Relaxed structures: Cd2ZnS2Se

In Cd2ZnS2Se, every Zn atom was replaced by Mg, Mn or Hg. Each began in the structure of Cd2ZnS2Se, and the atoms and the lattice relaxed within its symmetry.

Cd2MnS2Se (P3m1), held on the lattice of Cd2ZnS2Se, spin-polarized, relaxed in PBE (VASP):
{"group": "P3m1", "cell": {"a": 4.132, "c": 10.263}, "sites": [["Cd", "1a", 0, 0, 0.007], ["Cd", "1c", "2/3", "1/3", 0.3424], ["Mn", "1b", "1/3", "2/3", 0.6541], ["S", "1a", 0, 0, 0.2547], ["S", "1c", "2/3", "1/3", 0.5919], ["Se", "1b", "1/3", "2/3", 0.8998]]}
